Crystal record: Zn2Cd2O3S (P4/mmm)

Zn2Cd2O3S was derived from Mg2Cd2O3S (P4/mmm; itself made from MgO by substitution) by replacing Mg by Zn.

How was it computed?
Quantum ESPRESSO relaxed the cell in PBEsol, with GBRV 1.5 ultrasoft PBEsol pseudopotentials, cutoffs of 45 Ry for the orbitals and 360 Ry for the density, and Gaussian smearing of 0.1 eV. A copy was also relaxed with the machine-learned potential MACE-MPA-0.

Computing times, on virtual CPUs of a shared server
Method | k-points | One run
PBEsol (Quantum ESPRESSO) | 11×11×4 | 1.8 min on 6 CPUs
MACE-MPA-0 | n/a | under 1 s on 1 CPU
One run is the wall time to compute the 8-atom cell from scratch, at fixed geometry with those k-points, plus any analysis of its bands, orbitals and charges, which differs between methods.

A machine-learned potential finds that this structure, once disturbed, distorts and gains at least 139 meV per atom. The density of states is a broadened average over interpolated bands, and can be 20% or more from the value at the Fermi level itself. The orbitals' densities at the program's own Fermi level add up to more than the PBEsol density of states. Two such values in three are over 10% too low, and some by half. The formation energy's elemental references include the S8 molecule.

Where are the atoms?
data_Zn2Cd2O3S
_symmetry_space_group_name_H-M 'P4/mmm'
_symmetry_Int_Tables_number 123
_cell_length_a 3.332
_cell_length_b 3.332
_cell_length_c 9.518
_cell_angle_alpha 90
_cell_angle_beta 90
_cell_angle_gamma 90
loop_
_atom_site_label
_atom_site_fract_x
_atom_site_fract_y
_atom_site_fract_z
O1 0 0 0
O2 0.5 0.5 0.2201
Zn1 0.5 0.5 0
Zn2 0.5 0.5 0.5
S1 0 0 0.5
Cd1 0 0 0.2276

What does the calculation predict?
Formation energy (eV/atom): PBEsol gives −0.893, MACE-MPA-0 gives −0.979
Volume per atom (Å³): PBEsol gives 13.21, MACE-MPA-0 gives 13.92
Bulk modulus (GPa): MACE-MPA-0 gives 100
Density of states at E_F (states/eV per atom): PBEsol gives 0.11

It has no band gap in PBEsol.

What is known of its stability?
At 0 K, MACE-MPA-0 finds it unstable, with imaginary vibration at the zone centre (down to 155i cm⁻¹).